Relaxed structures: NiSi2

Biaxial strain was applied to NiSi2 in the (110) plane. Positive strain is tensile. The atoms and the rest of the lattice relaxed, so that the only stress is the imposed one.

NiSi2 (Fm-3m), relaxed in optPBE-vdW (VASP):
{"group": "Fm-3m", "cell": {"a": 5.477}, "sites": [["Ni", "4a", 0, 0, 0], ["Si", "8c", 0.25, 0.25, 0.25]]}

NiSi2 (Fm-3m), relaxed in rVV10 (Quantum ESPRESSO):
{"group": "Fm-3m", "cell": {"a": 5.484}, "sites": [["Ni", "4a", 0, 0, 0], ["Si", "8c", 0.25, 0.25, 0.25]]}

NiSi2 (Fm-3m), relaxed in TPSS (VASP):
{"group": "Fm-3m", "cell": {"a": 5.393}, "sites": [["Ni", "4a", 0, 0, 0], ["Si", "8c", 0.25, 0.25, 0.25]]}

NiSi2 (Fm-3m), +0.75% biaxial strain in the (110) plane, relaxed in r2SCAN (our DFT code):
{"group": "Immm", "cell": {"a": 3.785, "b": 3.835, "c": 5.424}, "sites": [["Ni", "2a", 0, 0, 0], ["Si", "4j", 0, 0.5, 0.2485]]}

NiSi2 (Fm-3m), +0.75% biaxial strain in the (110) plane, relaxed in PBEsol (VASP):
{"group": "Immm", "cell": {"a": 3.784, "b": 3.84, "c": 5.43}, "sites": [["Ni", "2a", 0, 0, 0], ["Si", "4j", 0, 0.5, 0.2481]]}

NiSi2 (Fm-3m), +0.75% biaxial strain in the (110) plane, relaxed in optPBE-vdW (VASP):
{"group": "Immm", "cell": {"a": 3.843, "b": 3.902, "c": 5.518}, "sites": [["Ni", "2a", 0, 0, 0], ["Si", "4j", 0, 0.5, 0.2478]]}

NiSi2 (Fm-3m), +0.75% biaxial strain in the (110) plane, relaxed in TPSS (VASP):
{"group": "Immm", "cell": {"a": 3.785, "b": 3.842, "c": 5.433}, "sites": [["Ni", "2a", 0, 0, 0], ["Si", "4j", 0, 0.5, 0.2479]]}

NiSi2 (Fm-3m), +0.75% biaxial strain in the (110) plane, relaxed in HSE06 (our DFT code):
{"group": "Immm", "cell": {"a": 3.781, "b": 3.836, "c": 5.425}, "sites": [["Ni", "2a", 0, 0, 0], ["Si", "4j", 0, 0.5, 0.2484]]}

NiSi2 (Fm-3m), +0.75% biaxial strain in the (110) plane, relaxed in HISS (our DFT code):
{"group": "Immm", "cell": {"a": 3.752, "b": 3.81, "c": 5.388}, "sites": [["Ni", "2a", 0, 0, 0], ["Si", "4j", 0, 0.5, 0.248]]}

NiSi2 (Fm-3m), +0.75% biaxial strain in the (110) plane, relaxed in LDA (SIESTA):
{"group": "Immm", "cell": {"a": 3.761, "b": 3.816, "c": 5.396}, "sites": [["Ni", "2a", 0, 0, 0], ["Si", "4j", 0, 0.5, 0.2482]]}

NiSi2 (Fm-3m), +1.5% biaxial strain in the (110) plane, relaxed in r2SCAN (our DFT code):
{"group": "Immm", "cell": {"a": 3.764, "b": 3.864, "c": 5.465}, "sites": [["Ni", "2a", 0, 0, 0], ["Si", "4j", 0, 0.5, 0.2469]]}

NiSi2 (Fm-3m), +1.5% biaxial strain in the (110) plane, relaxed in PBEsol (VASP):
{"group": "Immm", "cell": {"a": 3.76, "b": 3.868, "c": 5.47}, "sites": [["Ni", "2a", 0, 0, 0], ["Si", "4j", 0, 0.5, 0.2463]]}

NiSi2 (Fm-3m), +1.5% biaxial strain in the (110) plane, relaxed in optPBE-vdW (VASP):
{"group": "Immm", "cell": {"a": 3.816, "b": 3.931, "c": 5.559}, "sites": [["Ni", "2a", 0, 0, 0], ["Si", "4j", 0, 0.5, 0.2457]]}

NiSi2 (Fm-3m), +1.5% biaxial strain in the (110) plane, relaxed in TPSS (VASP):
{"group": "Immm", "cell": {"a": 3.759, "b": 3.87, "c": 5.473}, "sites": [["Ni", "2a", 0, 0, 0], ["Si", "4j", 0, 0.5, 0.2459]]}

NiSi2 (Fm-3m), +1.5% biaxial strain in the (110) plane, relaxed in HSE06 (our DFT code):
{"group": "Immm", "cell": {"a": 3.758, "b": 3.865, "c": 5.466}, "sites": [["Ni", "2a", 0, 0, 0], ["Si", "4j", 0, 0.5, 0.2468]]}

NiSi2 (Fm-3m), +1.5% biaxial strain in the (110) plane, relaxed in HISS (our DFT code):
{"group": "Immm", "cell": {"a": 3.732, "b": 3.838, "c": 5.428}, "sites": [["Ni", "2a", 0, 0, 0], ["Si", "4j", 0, 0.5, 0.2465]]}

NiSi2 (Fm-3m), +1.5% biaxial strain in the (110) plane, relaxed in LDA (SIESTA):
{"group": "Immm", "cell": {"a": 3.737, "b": 3.844, "c": 5.436}, "sites": [["Ni", "2a", 0, 0, 0], ["Si", "4j", 0, 0.5, 0.2463]]}

NiSi2 (Fm-3m), +2.25% biaxial strain in the (110) plane, relaxed in r2SCAN (our DFT code):
{"group": "Immm", "cell": {"a": 3.743, "b": 3.893, "c": 5.505}, "sites": [["Ni", "2a", 0, 0, 0], ["Si", "4j", 0, 0.5, 0.2452]]}

NiSi2 (Fm-3m), +2.25% biaxial strain in the (110) plane, relaxed in PBEsol (VASP):
{"group": "Immm", "cell": {"a": 3.736, "b": 3.897, "c": 5.511}, "sites": [["Ni", "2a", 0, 0, 0], ["Si", "4j", 0, 0.5, 0.2444]]}

NiSi2 (Fm-3m), +2.25% biaxial strain in the (110) plane, relaxed in optPBE-vdW (VASP):
{"group": "Immm", "cell": {"a": 3.794, "b": 3.96, "c": 5.6}, "sites": [["Ni", "2a", 0, 0, 0], ["Si", "4j", 0, 0.5, 0.244]]}

NiSi2 (Fm-3m), +2.25% biaxial strain in the (110) plane, relaxed in rVV10 (Quantum ESPRESSO):
{"group": "Immm", "cell": {"a": 3.798, "b": 3.965, "c": 5.607}, "sites": [["Ni", "2a", 0, 0, 0], ["Si", "4j", 0, 0.5, 0.2438]]}

NiSi2 (Fm-3m), +2.25% biaxial strain in the (110) plane, relaxed in TPSS (VASP):
{"group": "Immm", "cell": {"a": 3.734, "b": 3.899, "c": 5.514}, "sites": [["Ni", "2a", 0, 0, 0], ["Si", "4j", 0, 0.5, 0.2438]]}

NiSi2 (Fm-3m), +2.25% biaxial strain in the (110) plane, relaxed in HSE06 (our DFT code):
{"group": "Immm", "cell": {"a": 3.734, "b": 3.893, "c": 5.506}, "sites": [["Ni", "2a", 0, 0, 0], ["Si", "4j", 0, 0.5, 0.2449]]}

NiSi2 (Fm-3m), +2.25% biaxial strain in the (110) plane, relaxed in HISS (our DFT code):
{"group": "Immm", "cell": {"a": 3.714, "b": 3.867, "c": 5.468}, "sites": [["Ni", "2a", 0, 0, 0], ["Si", "4j", 0, 0.5, 0.2451]]}

NiSi2 (Fm-3m), +2.25% biaxial strain in the (110) plane, relaxed in LDA (SIESTA):
{"group": "Immm", "cell": {"a": 3.714, "b": 3.872, "c": 5.476}, "sites": [["Ni", "2a", 0, 0, 0], ["Si", "4j", 0, 0.5, 0.2445]]}

NiSi2 (Fm-3m), +2.25% biaxial strain in the (110) plane, other dimensions held, relaxed in r2SCAN (our DFT code):
{"group": "Immm", "cell": {"a": 3.807, "b": 3.893, "c": 5.505}, "sites": [["Ni", "2a", 0, 0, 0], ["Si", "4j", 0, 0.5, 0.2473]]}

NiSi2 (Fm-3m), +2.25% biaxial strain in the (110) plane, other dimensions held, relaxed in PBEsol (VASP):
{"group": "Immm", "cell": {"a": 3.811, "b": 3.897, "c": 5.511}, "sites": [["Ni", "2a", 0, 0, 0], ["Si", "4j", 0, 0.5, 0.2471]]}

NiSi2 (Fm-3m), +2.25% biaxial strain in the (110) plane, other dimensions held, relaxed in optPBE-vdW (VASP):
{"group": "Immm", "cell": {"a": 3.873, "b": 3.96, "c": 5.6}, "sites": [["Ni", "2a", 0, 0, 0], ["Si", "4j", 0, 0.5, 0.247]]}

NiSi2 (Fm-3m), +2.25% biaxial strain in the (110) plane, other dimensions held, relaxed in TPSS (VASP):
{"group": "Immm", "cell": {"a": 3.813, "b": 3.899, "c": 5.514}, "sites": [["Ni", "2a", 0, 0, 0], ["Si", "4j", 0, 0.5, 0.2469]]}

NiSi2 (Fm-3m), +2.25% biaxial strain in the (110) plane, other dimensions held, relaxed in HSE06 (our DFT code):
{"group": "Immm", "cell": {"a": 3.808, "b": 3.893, "c": 5.506}, "sites": [["Ni", "2a", 0, 0, 0], ["Si", "4j", 0, 0.5, 0.2478]]}

NiSi2 (Fm-3m), +2.25% biaxial strain in the (110) plane, other dimensions held, relaxed in HISS (our DFT code):
{"group": "Immm", "cell": {"a": 3.782, "b": 3.867, "c": 5.468}, "sites": [["Ni", "2a", 0, 0, 0], ["Si", "4j", 0, 0.5, 0.2476]]}

NiSi2 (Fm-3m), +2.25% biaxial strain in the (110) plane, other dimensions held, relaxed in LDA (SIESTA):
{"group": "Immm", "cell": {"a": 3.787, "b": 3.872, "c": 5.476}, "sites": [["Ni", "2a", 0, 0, 0], ["Si", "4j", 0, 0.5, 0.2471]]}
